La2Y3PdPt (P-1)

This crystal was modelled from La2Y3Pt2 (C2/m) by replacing 50% of the Pt by Pd in an ordered pattern.

Quantum ESPRESSO relaxed the cell in PBEsol, with GBRV 1.5 ultrasoft PBEsol pseudopotentials, cutoffs of 45 Ry for the orbitals and 360 Ry for the density, and Gaussian smearing of 0.1 eV. A copy was also relaxed with the machine-learned potential PET-OMat-S, r2SCAN (VASP) and OFR2 (VASP).

Computing times, on virtual CPUs of a shared Intel Xeon server
Method | k-points | One run
PBEsol (Quantum ESPRESSO) | 5×4×4 | 7.9 min on 16 CPUs
r2SCAN (VASP) | 5×4×4 | not given
OFR2 (VASP) | 5×4×4 | not given
PET-OMat-S | n/a | under 1 s on 1 CPU
One run is the wall time to compute the 14-atom cell from scratch, at fixed geometry with those k-points, plus any analysis of its bands, orbitals and charges, which differs between methods.

OFR2 is an orbital-free form of r2SCAN, made for metals, which takes the density's Laplacian in place of the kinetic energy density. The density of states is a broadened average over interpolated bands, and can be 20% or more from the value at the Fermi level itself.

Triclinic, P-1 (No. 2), with a = 6.528 Å, b = 7.404 Å, c = 8.626 Å, α = 102.3°, β = 99.9°, γ = 106.6°
Y 1a (0, 0, 0), 1c (0, 1/2, 0), 2i (0.205, 0.159, 0.437), 2i (0.204, 0.661, 0.435)
La 2i (0.491, 0.081, 0.818), 2i (0.508, 0.426, 0.182)
Pt 2i (0.093, 0.213, 0.757)
Pd 2i (0.904, 0.286, 0.240)

At 0 K, PET-OMat-S finds no imaginary vibration in a supercell of 28 atoms.

Property | PBEsol | PET-OMat-S | r2SCAN | OFR2
Formation energy (eV/atom) | −0.612 | −0.642 | n/a | −0.641
Volume per atom (Å³) | 27.02 | 28.48 | 28.54 | 27.60
Bulk modulus (GPa) | n/a | 44 | n/a | n/a
Density of states within 0.4 eV of E_F (states/eV per atom) | 1.14 | n/a | 1.12 | 1.17

It has no band gap in PBEsol.